Relaxed structures: SrIrNi

In SrIrNi, every Ni atom was replaced by Fe, Co, Ru or Pd. Each began in the structure of SrIrNi, and the atoms and the lattice relaxed within its symmetry.

SrIrFe (Imma), spin-polarized, relaxed in PBEsol:
{"group": "Imma", "cell": {"a": 5.247, "b": 5.545, "c": 7.378}, "sites": [["Fe", "4d", 0.25, 0.25, 0.75], ["Ir", "4b", 0, 0, 0.5], ["Sr", "4e", 0, 0.25, 0.1277]]}

SrIrCo (Imma), spin-polarized, unstable to distortion according to a learned potential, relaxed in PBEsol:
{"group": "Imma", "cell": {"a": 5.248, "b": 5.396, "c": 7.379}, "sites": [["Co", "4d", 0.25, 0.25, 0.75], ["Ir", "4b", 0, 0, 0.5], ["Sr", "4e", 0, 0.25, 0.1255]]}

SrIrRu (Imma), unstable to distortion according to a learned potential, relaxed in PBEsol:
{"group": "Imma", "cell": {"a": 5.137, "b": 5.53, "c": 7.82}, "sites": [["Ir", "4a", 0, 0, 0], ["Ru", "4d", 0.25, 0.25, 0.75], ["Sr", "4e", 0, 0.25, 0.3725]]}

SrIrPd (Imma), relaxed in PBEsol:
{"group": "Imma", "cell": {"a": 5.196, "b": 5.547, "c": 7.917}, "sites": [["Ir", "4c", 0.25, 0.25, 0.25], ["Pd", "4a", 0, 0, 0], ["Sr", "4e", 0, 0.25, 0.6215]]}

SrIrPd (Imma), relaxed in HSE06:
{"group": "Imma", "cell": {"a": 5.123, "b": 5.676, "c": 8.078}, "sites": [["Ir", "4c", 0.25, 0.25, 0.25], ["Pd", "4a", 0, 0, 0], ["Sr", "4e", 0, 0.25, 0.6193]]}

SrIrPd (Imma), held on the lattice of SrIrNi, relaxed in r2SCAN:
{"group": "Imma", "cell": {"a": 5.249, "b": 5.372, "c": 7.578}, "sites": [["Ir", "4c", 0.25, 0.25, 0.25], ["Pd", "4a", 0, 0, 0], ["Sr", "4e", 0, 0.25, 0.6231]]}

SrIrPd (Imma), held on the lattice of SrIrNi, relaxed in PBEsol:
{"group": "Imma", "cell": {"a": 5.209, "b": 5.329, "c": 7.505}, "sites": [["Ir", "4c", 0.25, 0.25, 0.25], ["Pd", "4a", 0, 0, 0], ["Sr", "4e", 0, 0.25, 0.6233]]}
